Crystal record: ZrSnH4 (R-3m)

ZrSnH4 was modelled from ZrTiH4 (C2/m; itself made from TiH2 by substitution) by replacing Ti by Sn.

Method
We optimised the atoms and lattice with plane-wave PBE in VASP, keeping the symmetry. For comparison we relaxed it with the machine-learned potential MACE-MPA-0.

Computing times, on virtual CPUs of a shared server
Method | k-points | One run
PBE (VASP) | 12×12×7 | 3.1 min on 1 CPU
MACE-MPA-0 | n/a | under 1 s on 1 CPU
One run is the wall time to compute the 6-atom cell from scratch, at fixed geometry with those k-points, plus any analysis of its bands, orbitals and charges, which differs between methods.

An atom moved by 1.3 Å as the cell relaxed, so its bonds may not be those that it was built with. The cell's proportions changed by 23% as it relaxed. The density of states is a broadened average over interpolated bands, and can be 20% or more from the value at the Fermi level itself.

Properties
Property | PBE | MACE-MPA-0
Formation energy (eV/atom) | −0.050 | −0.151
Volume per atom (Å³) | 9.72 | 9.69
Bulk modulus (GPa) | n/a | 96
Density of states at E_F (states/eV per atom) | 0.31 | n/a

It has no band gap in PBE, and the states at the Fermi level are mainly Zr d and Sn p.

Stability
At 0 K, MACE-MPA-0 finds no imaginary vibration in a supercell of 48 atoms.

Structure
{"space_group": "R-3m (No. 166, hexagonal axes)", "abc_angstrom": [3.642, 3.642, 15.232], "angles": [90, 90, 120], "sites": [["H", "6c", 0, 0, 0.2955], ["H", "6c", 0, 0, 0.1323], ["Sn", "3b", 0, 0, 0.5], ["Zr", "3a", 0, 0, 0]]}